Relaxed structures: PdTe

Biaxial strain was applied to PdTe in the (0001) plane. Positive strain is tensile. The atoms and the rest of the lattice relaxed, so that the only stress is the imposed one.

PdTe (P63/mmc), relaxed in N12 (VASP):
{"group": "P6_3/mmc", "cell": {"a": 4.149, "c": 5.615}, "sites": [["Pd", "2a", 0, 0, 0], ["Te", "2c", "1/3", "2/3", 0.25]]}

PdTe (P63/mmc), relaxed in TPSS (VASP):
{"group": "P6_3/mmc", "cell": {"a": 4.198, "c": 5.674}, "sites": [["Pd", "2a", 0, 0, 0], ["Te", "2c", "1/3", "2/3", 0.25]]}

PdTe (P63/mmc), -0.5% biaxial strain in the (0001) plane, relaxed in r2SCAN (our DFT code):
{"group": "P6_3/mmc", "cell": {"a": 4.163, "c": 5.767}, "sites": [["Pd", "2a", 0, 0, 0], ["Te", "2c", "1/3", "2/3", 0.25]]}

PdTe (P63/mmc), -0.5% biaxial strain in the (0001) plane, relaxed in PBEsol (our DFT code):
{"group": "P6_3/mmc", "cell": {"a": 4.139, "c": 5.64}, "sites": [["Pd", "2a", 0, 0, 0], ["Te", "2c", "1/3", "2/3", 0.25]]}

PdTe (P63/mmc), -0.5% biaxial strain in the (0001) plane, relaxed in N12 (VASP):
{"group": "P6_3/mmc", "cell": {"a": 4.128, "c": 5.643}, "sites": [["Pd", "2a", 0, 0, 0], ["Te", "2c", "1/3", "2/3", 0.25]]}

PdTe (P63/mmc), -0.5% biaxial strain in the (0001) plane, relaxed in TPSS (VASP):
{"group": "P6_3/mmc", "cell": {"a": 4.177, "c": 5.704}, "sites": [["Pd", "2a", 0, 0, 0], ["Te", "2c", "1/3", "2/3", 0.25]]}

PdTe (P63/mmc), -0.5% biaxial strain in the (0001) plane, relaxed in HSE06 (our DFT code):
{"group": "P6_3/mmc", "cell": {"a": 4.141, "c": 5.716}, "sites": [["Pd", "2a", 0, 0, 0], ["Te", "2c", "1/3", "2/3", 0.25]]}

PdTe (P63/mmc), -0.5% biaxial strain in the (0001) plane, relaxed in rev-vdW-DF2 (CP2K):
{"group": "P6_3/mmc", "cell": {"a": 4.217, "c": 5.801}, "sites": [["Pd", "2a", 0, 0, 0], ["Te", "2c", "1/3", "2/3", 0.25]]}

PdTe (P63/mmc), +0.5% biaxial strain in the (0001) plane, relaxed in r2SCAN (our DFT code):
{"group": "P6_3/mmc", "cell": {"a": 4.205, "c": 5.706}, "sites": [["Pd", "2a", 0, 0, 0], ["Te", "2c", "1/3", "2/3", 0.25]]}

PdTe (P63/mmc), +0.5% biaxial strain in the (0001) plane, relaxed in PBEsol (our DFT code):
{"group": "P6_3/mmc", "cell": {"a": 4.18, "c": 5.585}, "sites": [["Pd", "2a", 0, 0, 0], ["Te", "2c", "1/3", "2/3", 0.25]]}

PdTe (P63/mmc), +0.5% biaxial strain in the (0001) plane, relaxed in N12 (VASP):
{"group": "P6_3/mmc", "cell": {"a": 4.169, "c": 5.59}, "sites": [["Pd", "2a", 0, 0, 0], ["Te", "2c", "1/3", "2/3", 0.25]]}

PdTe (P63/mmc), +0.5% biaxial strain in the (0001) plane, relaxed in TPSS (VASP):
{"group": "P6_3/mmc", "cell": {"a": 4.219, "c": 5.647}, "sites": [["Pd", "2a", 0, 0, 0], ["Te", "2c", "1/3", "2/3", 0.25]]}

PdTe (P63/mmc), +0.5% biaxial strain in the (0001) plane, relaxed in HSE06 (our DFT code):
{"group": "P6_3/mmc", "cell": {"a": 4.183, "c": 5.66}, "sites": [["Pd", "2a", 0, 0, 0], ["Te", "2c", "1/3", "2/3", 0.25]]}

PdTe (P63/mmc), +0.5% biaxial strain in the (0001) plane, relaxed in rev-vdW-DF2 (CP2K):
{"group": "P6_3/mmc", "cell": {"a": 4.26, "c": 5.739}, "sites": [["Pd", "2a", 0, 0, 0], ["Te", "2c", "1/3", "2/3", 0.25]]}

PdTe (P63/mmc), +1% biaxial strain in the (0001) plane, relaxed in r2SCAN (our DFT code):
{"group": "P6_3/mmc", "cell": {"a": 4.226, "c": 5.678}, "sites": [["Pd", "2a", 0, 0, 0], ["Te", "2c", "1/3", "2/3", 0.25]]}

PdTe (P63/mmc), +1% biaxial strain in the (0001) plane, relaxed in PBEsol (our DFT code):
{"group": "P6_3/mmc", "cell": {"a": 4.201, "c": 5.56}, "sites": [["Pd", "2a", 0, 0, 0], ["Te", "2c", "1/3", "2/3", 0.25]]}

PdTe (P63/mmc), +1% biaxial strain in the (0001) plane, relaxed in N12 (VASP):
{"group": "P6_3/mmc", "cell": {"a": 4.19, "c": 5.565}, "sites": [["Pd", "2a", 0, 0, 0], ["Te", "2c", "1/3", "2/3", 0.25]]}

PdTe (P63/mmc), +1% biaxial strain in the (0001) plane, relaxed in LDA (GPAW):
{"group": "P6_3/mmc", "cell": {"a": 4.161, "c": 5.503}, "sites": [["Pd", "2a", 0, 0, 0], ["Te", "2c", "1/3", "2/3", 0.25]]}

PdTe (P63/mmc), +1% biaxial strain in the (0001) plane, relaxed in TPSS (VASP):
{"group": "P6_3/mmc", "cell": {"a": 4.24, "c": 5.621}, "sites": [["Pd", "2a", 0, 0, 0], ["Te", "2c", "1/3", "2/3", 0.25]]}

PdTe (P63/mmc), +1% biaxial strain in the (0001) plane, relaxed in HSE06 (our DFT code):
{"group": "P6_3/mmc", "cell": {"a": 4.204, "c": 5.634}, "sites": [["Pd", "2a", 0, 0, 0], ["Te", "2c", "1/3", "2/3", 0.25]]}

PdTe (P63/mmc), +1% biaxial strain in the (0001) plane, relaxed in rev-vdW-DF2 (CP2K):
{"group": "P6_3/mmc", "cell": {"a": 4.281, "c": 5.71}, "sites": [["Pd", "2a", 0, 0, 0], ["Te", "2c", "1/3", "2/3", 0.25]]}

PdTe (P63/mmc), +1% biaxial strain in the (0001) plane, other dimensions held, relaxed in r2SCAN (our DFT code):
{"group": "P6_3/mmc", "cell": {"a": 4.226, "c": 5.736}, "sites": [["Pd", "2a", 0, 0, 0], ["Te", "2c", "1/3", "2/3", 0.25]]}

PdTe (P63/mmc), +1% biaxial strain in the (0001) plane, other dimensions held, relaxed in PBEsol (our DFT code):
{"group": "P6_3/mmc", "cell": {"a": 4.201, "c": 5.612}, "sites": [["Pd", "2a", 0, 0, 0], ["Te", "2c", "1/3", "2/3", 0.25]]}

PdTe (P63/mmc), +1% biaxial strain in the (0001) plane, other dimensions held, relaxed in N12 (VASP):
{"group": "P6_3/mmc", "cell": {"a": 4.19, "c": 5.615}, "sites": [["Pd", "2a", 0, 0, 0], ["Te", "2c", "1/3", "2/3", 0.25]]}

PdTe (P63/mmc), +1% biaxial strain in the (0001) plane, other dimensions held, relaxed in TPSS (VASP):
{"group": "P6_3/mmc", "cell": {"a": 4.24, "c": 5.674}, "sites": [["Pd", "2a", 0, 0, 0], ["Te", "2c", "1/3", "2/3", 0.25]]}

PdTe (P63/mmc), +1% biaxial strain in the (0001) plane, other dimensions held, relaxed in HSE06 (our DFT code):
{"group": "P6_3/mmc", "cell": {"a": 4.204, "c": 5.687}, "sites": [["Pd", "2a", 0, 0, 0], ["Te", "2c", "1/3", "2/3", 0.25]]}

PdTe (P63/mmc), +1% biaxial strain in the (0001) plane, other dimensions held, relaxed in rev-vdW-DF2 (CP2K):
{"group": "P6_3/mmc", "cell": {"a": 4.281, "c": 5.769}, "sites": [["Pd", "2a", 0, 0, 0], ["Te", "2c", "1/3", "2/3", 0.25]]}
